Relaxed structures: LaCo2P

In LaCo2P, the spins of the Co atoms were started parallel, alternating in sign from one plane of Co to the next, or absent. Indices refer to the conventional cell of the ordered crystal (Cmmm). The atoms, the lattice and the sizes of the moments relaxed in each state.

LaCo2P (Cmmm), spins ferromagnetic, relaxed in PBEsol (VASP):
{"group": "Cmmm", "cell": {"a": 3.761, "b": 16.866, "c": 3.92}, "sites": [["Co", "2a", 0, 0, 0], ["Co", "2c", 0, 0.5, 0.5], ["Co", "4j", 0, 0.21, 0.5], ["La", "4i", 0, 0.3522, 0], ["P", "4j", 0, 0.0758, 0.5]]}

LaCo2P (Cmmm), spins alternating (100) planes, relaxed in PBEsol (VASP):
{"group": "Cmmm", "cell": {"a": 3.763, "b": 16.847, "c": 3.923}, "sites": [["Co", "2a", 0, 0, 0], ["Co", "2c", 0, 0.5, 0.5], ["Co", "4j", 0, 0.2102, 0.5], ["La", "4i", 0, 0.3523, 0], ["P", "4j", 0, 0.0758, 0.5]]}

LaCo2P (Cmmm), no spin, relaxed in PBEsol (VASP):
{"group": "Cmmm", "cell": {"a": 3.758, "b": 16.886, "c": 3.915}, "sites": [["Co", "2a", 0, 0, 0], ["Co", "2c", 0, 0.5, 0.5], ["Co", "4j", 0, 0.2098, 0.5], ["La", "4i", 0, 0.3521, 0], ["P", "4j", 0, 0.0759, 0.5]]}
